Relaxed structures: Al6Ge5

The amount of C in Al6Ge5 was varied, by putting it in place of one Al atom in cells of 66, 44 and 22 atoms. In each cell the atoms and the lattice relaxed.

Al6Ge5 (R-3c), relaxed in PBEsol:
{"group": "R-3c", "cell": {"a": 11.425, "c": 11.639}, "sites": [["Al", "36f", 0.0748, 0.2386, 0.4089], ["Ge", "12c", 0, 0, 0.1432], ["Ge", "18e", 0, 0.3511, 0.25]]}

C substituting for Al in Al6Ge5 (R-3c), 2.78% C, relaxed in PBEsol (doubtful: the cells may differ in a second way, such as a distortion that only some of them made, so their differences needn't come from the stated change):
66
Lattice="-11.5025 -0.0706 -0.0276 5.8123 9.7914 0.0398 -0.0283 -0.0307 -11.542" pbc="T T T"
Ge 0.014 6.375 -11.274
Al -0.548 8.728 -10.694
Al -9.219 0.718 -10.554
Al -1.992 1.471 -10.639
Ge 1.971 9.405 -10.569
Al -1.647 4.708 -10.456
Al 2.327 5.798 -10.513
Ge -3.616 6.614 -10.525
Al -6.139 7.462 -10.475
Ge 1.518 3.306 -10.414
Ge -0.038 0.132 -9.885
Ge -5.723 3.219 -9.359
Al -4.102 1.448 -8.804
Al -8.05 2.552 -8.848
Ge -7.51 -0.035 -8.716
Al -5.202 5.567 -8.748
Ge -7.65 6.395 -8.616
Ge -2.108 3.047 -8.531
Al -2.231 7.238 -8.488
Al 1.756 7.981 -8.446
Al 0.613 3.781 -7.954
Ge 0.006 6.236 -7.977
Ge -0.135 0.545 -7.413
C -0.704 2.478 -7.165
Al -3.536 9.232 -6.88
Al -3.581 4.026 -6.793
Al 4.055 8.412 -6.816
Ge -3.914 0.065 -6.732
Al -6.413 0.9 -6.652
Ge -4.051 6.626 -6.749
Ge -8.927 2.987 -6.565
Al -7.327 4.998 -6.559
Ge -5.741 3.186 -5.984
Ge 0.043 6.403 -5.491
Ge -1.529 3.086 -5.326
Al -2.282 5.652 -5.038
Al 1.991 4.962 -4.879
Al 0.446 8.773 -4.855
Al -2.42 0.707 -4.789
Ge 3.824 6.877 -4.756
Ge -2.064 9.507 -4.801
Al -9.739 1.585 -4.681
Al -5.138 7.441 -4.631
Ge -0.082 0.068 -4.138
Ge -5.775 3.216 -3.532
Al -0.442 4.038 -3.115
Al -7.567 1.562 -3.04
Al -3.463 2.469 -2.989
Al -6.23 5.577 -2.923
Ge -3.646 6.166 -2.925
Ge 1.743 9.71 -2.887
Ge -9.4 3.415 -2.834
Al -1.764 7.985 -2.818
Al 2.36 7.166 -2.707
Ge 0.036 6.361 -2.211
Ge -0.005 0.007 -1.635
Ge -1.953 3.104 -1.066
Al -3.875 8.076 -1.06
Ge -7.779 0.083 -1.017
Al 0.53 2.384 -1.011
Al 3.482 9.023 -1.043
Al -5.259 0.871 -0.895
Ge -7.403 6.434 -0.862
Al -3.836 4.827 -0.781
Al -8.085 3.882 -0.713
Ge -5.707 3.242 -0.292

C substituting for Al in Al6Ge5 (R-3c), 2.78% C, relaxed in r2SCAN (doubtful: the cells may differ in a second way, such as a distortion that only some of them made, so their differences needn't come from the stated change):
66
Lattice="-11.537 -0.0705 -0.0261 5.8294 9.847 0.0086 -0.027 0.0052 -11.5823" pbc="T T T"
Ge 0.031 6.437 -11.336
Al -0.522 8.782 -10.715
Al -9.239 0.741 -10.583
Al -1.957 1.545 -10.646
Al 2.347 5.825 -10.592
Ge -3.668 6.683 -10.583
Ge 2.004 9.544 -10.616
Ge 1.631 3.322 -10.518
Al -1.696 4.814 -10.545
Al -6.17 7.514 -10.5
Ge -0.029 0.142 -9.929
Ge -5.719 3.25 -9.452
Al -8.035 2.547 -8.879
Al -4.059 1.533 -8.812
Al -5.242 5.602 -8.772
Ge -7.558 -0.036 -8.733
Ge -7.686 6.47 -8.658
Ge -2.098 3.153 -8.568
Al -2.238 7.286 -8.545
Al 1.797 8.08 -8.498
Al 0.597 3.864 -8.118
Ge 0.033 6.344 -8.007
Ge -0.125 0.555 -7.472
C -0.651 2.55 -7.22
Al -3.547 9.257 -6.914
Al -3.572 4.047 -6.766
Ge -4.026 6.65 -6.787
Al 4.048 8.525 -6.8
Ge -3.887 0.124 -6.74
Al -6.373 0.895 -6.699
Ge -9.04 3.052 -6.648
Al -7.415 5.016 -6.626
Ge -5.794 3.228 -6.07
Ge 0.058 6.493 -5.535
Ge -1.512 3.131 -5.379
Al -2.246 5.688 -5.057
Al 1.968 5.005 -4.903
Al 0.479 8.861 -4.921
Ge -2.021 9.597 -4.855
Al -9.741 1.56 -4.764
Ge 3.831 6.882 -4.804
Al -2.439 0.874 -4.731
Al -5.188 7.496 -4.703
Ge -0.088 0.08 -4.169
Ge -5.869 3.261 -3.635
Al -0.472 4.089 -3.099
Al -7.628 1.594 -3.049
Al -6.223 5.628 -2.977
Ge -3.666 6.261 -2.971
Ge -9.487 3.399 -2.886
Al -1.763 8.048 -2.866
Ge 1.787 9.739 -2.915
Al 2.373 7.205 -2.733
Al -3.807 2.401 -2.58
Ge 0.036 6.427 -2.229
Ge -5.7 9.771 -1.7
Ge -1.947 3.143 -1.064
Al -3.87 8.139 -1.09
Ge -7.79 0.074 -1.017
Al 0.523 2.37 -1.039
Al 3.524 9.053 -1.049
Ge -7.419 6.474 -0.901
Al -5.314 0.793 -0.841
Al -8.074 3.936 -0.824
Al -3.834 4.89 -0.826
Ge -5.695 3.246 -0.344

C substituting for Al in Al6Ge5 (R-3c), 2.78% C, relaxed in HSE06 (doubtful: the cells may differ in a second way, such as a distortion that only some of them made, so their differences needn't come from the stated change):
66
Lattice="-11.5163 -0.0625 -0.0273 5.8121 9.8406 0.0254 -0.0281 -0.014 -11.5686" pbc="T T T"
Ge 0.016 6.424 -11.303
Al -0.533 8.776 -10.721
Al -9.227 0.722 -10.572
Al -1.963 1.515 -10.642
Al 2.321 5.815 -10.568
Ge -3.649 6.677 -10.564
Ge 1.995 9.498 -10.597
Ge 1.563 3.305 -10.475
Al -1.677 4.785 -10.507
Al -6.174 7.516 -10.483
Ge -0.032 0.131 -9.907
Ge -5.736 3.246 -9.402
Al -8.055 2.548 -8.867
Al -4.084 1.504 -8.821
Al -5.234 5.6 -8.785
Ge -7.514 -0.039 -8.736
Ge -7.691 6.43 -8.646
Ge -2.106 3.121 -8.546
Al -2.25 7.278 -8.516
Al 1.769 8.065 -8.473
Al 0.581 3.846 -8.057
Ge 0.016 6.326 -8.003
Ge -0.136 0.551 -7.436
C -0.682 2.526 -7.179
Al -3.552 9.272 -6.903
Al -3.598 4.04 -6.771
Ge -4.07 6.65 -6.776
Al 4.05 8.475 -6.824
Ge -3.878 0.118 -6.741
Al -6.378 0.874 -6.678
Ge -9 3.024 -6.599
Al -7.386 5.029 -6.59
Ge -5.807 3.2 -6.044
Ge 0.045 6.475 -5.506
Ge -1.516 3.128 -5.343
Al -2.275 5.704 -5.061
Al 1.965 4.998 -4.885
Al 0.478 8.838 -4.895
Al -2.406 0.782 -4.766
Ge 3.814 6.901 -4.78
Ge -2.047 9.564 -4.828
Al -9.727 1.576 -4.703
Al -5.161 7.491 -4.66
Ge -0.07 0.067 -4.154
Ge -5.814 3.252 -3.584
Al -0.452 4.08 -3.091
Al -7.575 1.582 -3.044
Al -6.224 5.613 -2.953
Al -3.586 2.452 -2.867
Ge -9.432 3.424 -2.859
Ge -3.653 6.229 -2.944
Ge 1.749 9.758 -2.894
Al -1.763 8.039 -2.834
Al 2.358 7.211 -2.715
Ge 0.032 6.414 -2.227
Ge -11.511 -0.062 -1.681
Ge -1.967 3.125 -1.064
Al -3.878 8.134 -1.08
Al 3.501 9.06 -1.052
Ge -7.778 0.089 -1.017
Al 0.522 2.375 -1.03
Al -5.272 0.859 -0.861
Ge -7.405 6.478 -0.886
Al -8.08 3.922 -0.762
Al -3.854 4.87 -0.799
Ge -5.713 3.255 -0.318

C substituting for Al in Al6Ge5 (R-3c), 4.17% C, relaxed in PBEsol:
44
Lattice="-0.077 6.5166 7.7734 5.7233 3.2135 -7.7927 -5.587 3.224 -7.6876" pbc="T T T"
Ge 0.142 6.374 -13.859
Ge 0.113 6.931 -11.42
C -0.103 8.952 -11.196
Al -1.565 5.128 -10.695
Al 2.292 5.852 -10.73
Ge -1.075 9.613 -9.32
Al 0.51 4.063 -8.604
Al -2.217 7.439 -8.581
Al 1.843 7.948 -8.428
Ge -0.026 6.402 -7.982
Al -0.376 10.517 -6.88
Ge 1.904 2.868 -6.784
Al 3.813 4.607 -6.768
Al -3.351 4.089 -6.709
Ge -3.814 6.697 -6.724
Ge 2.154 9.824 -6.686
Ge 0.091 6.506 -5.496
Al 1.7 4.704 -4.933
Al -2.224 5.806 -4.867
Ge -1.686 3.255 -4.814
Al 0.558 8.863 -4.836
Ge -1.857 9.745 -4.775
Ge 3.751 6.3 -4.693
Al -1.91 8.109 -2.875
Ge 1.926 3.388 -2.823
Al -0.536 4.146 -2.753
Ge -3.706 6.07 -2.774
Al 2.189 7.099 -2.802
Ge 1.739 9.762 -2.806
Ge -0.149 6.508 -2.094
Al -3.88 8.035 -0.982
Al 3.363 8.767 -0.997
Ge -2.094 9.971 -1.015
Al 0.504 2.316 -0.915
Ge -1.985 3.016 -0.883
Ge -0.037 6.441 0.397
Al 2.474 6.414 0.604
Al -0.748 8.775 0.87
Al -1.681 4.715 1.082
Al 0.463 4.058 3.008
Al 1.658 8.038 3.135
Al -2.29 7.26 3.176
Ge -0.058 6.366 3.754
Ge -0.1 6.474 6.232

C substituting for Al in Al6Ge5 (R-3c), 4.17% C, relaxed in HSE06:
44
Lattice="-0.0205 6.5492 7.7634 5.7214 3.2473 -7.7559 -5.6466 3.228 -7.7088" pbc="T T T"
Ge 0.098 6.482 -13.836
Ge 0.066 6.963 -11.371
C -0.193 9.012 -11.098
Al -1.628 5.15 -10.722
Al 2.264 5.897 -10.722
Al 0.526 4.11 -8.57
Al -2.256 7.389 -8.578
Al 1.835 8.038 -8.39
Ge -0.02 6.46 -7.992
Al -0.379 10.644 -6.865
Ge 1.953 2.889 -6.762
Al -3.357 4.059 -6.702
Al 3.811 4.675 -6.726
Ge -3.901 6.633 -6.742
Ge 2.17 9.93 -6.677
Ge 0.041 6.546 -5.496
Al 1.69 4.761 -4.92
Al -2.272 5.793 -4.883
Al 0.552 8.91 -4.888
Ge -1.663 3.263 -4.813
Ge -1.875 9.753 -4.809
Ge 3.758 6.358 -4.662
Al -1.889 8.14 -2.876
Ge 1.93 3.416 -2.816
Ge -3.753 6.108 -2.783
Al 2.188 7.178 -2.802
Ge 1.711 9.828 -2.847
Al -0.535 4.145 -2.737
Ge -0.138 6.513 -2.13
Ge 4.451 6.417 -1.484
Al 3.398 8.859 -1.055
Al -3.857 8.12 -1.009
Ge -2.029 10.024 -1.019
Al 0.475 2.301 -0.933
Ge -2.024 3.019 -0.895
Ge -0.01 6.487 0.358
Al 2.461 6.281 0.69
Al -0.635 8.832 0.867
Al -1.655 4.75 1.033
Al 0.469 4.084 3.038
Al -2.256 7.303 3.145
Al 1.731 8.091 3.148
Ge -0.008 6.425 3.712
Ge -0.049 6.502 6.193

C substituting for Al in Al6Ge5 (R-3c), 8.33% C, relaxed in PBEsol:
22
Lattice="5.5009 3.1894 3.8192 -5.6554 3.2387 4.007 -0.0352 -6.3712 3.8649" pbc="T T T"
Ge -0.222 -0.051 1.65
Al 3.294 2.241 2.878
Al 0.454 -3.972 3.009
Ge -0.139 0.426 4.102
C -0.371 2.464 4.288
Al 2.304 -0.111 4.569
Ge 1.747 -2.972 4.931
Ge 1.691 2.657 4.94
Al -1.622 -1.45 5.031
Al -3.572 3.948 4.961
Ge -3.675 0.179 5.111
Ge -1.259 3.135 6.161
Ge 3.548 0.001 6.847
Al 1.45 4.588 6.757
Ge -2.072 -3.279 6.931
Al 0.399 -2.38 6.927
Al -2.331 1.027 7.073
Al 1.54 1.505 7.206
Ge -0.23 -0.129 7.681
Al 3.38 -1.713 8.641
Al -0.706 3.98 8.703
Ge -0.157 0.094 10.159

C substituting for Al in Al6Ge5 (R-3c), 8.33% C, relaxed in HSE06:
22
Lattice="5.547 3.225 3.8474 -5.6565 3.2418 3.9974 -0.0409 -6.3956 3.8624" pbc="T T T"
Ge -0.188 -0.047 1.659
Al 3.303 2.286 2.869
Al 0.441 -4.035 2.965
Ge -0.097 0.445 4.113
C -0.338 2.492 4.328
Al 2.32 -0.134 4.619
Ge 1.696 -3.013 4.909
Al -1.622 -1.435 4.989
Ge 1.731 2.724 4.966
Al -3.552 3.969 4.98
Ge -3.692 0.163 5.087
Ge -1.304 3.132 6.227
Al 1.547 4.677 6.792
Ge -2.048 -3.242 6.948
Al 0.409 -2.378 6.938
Ge 3.593 -0.003 6.876
Al -2.333 0.977 7.07
Al 1.599 1.521 7.202
Ge -0.182 -0.099 7.662
Al 3.46 -1.696 8.692
Al -0.667 4.029 8.727
Ge -0.143 0.07 10.145
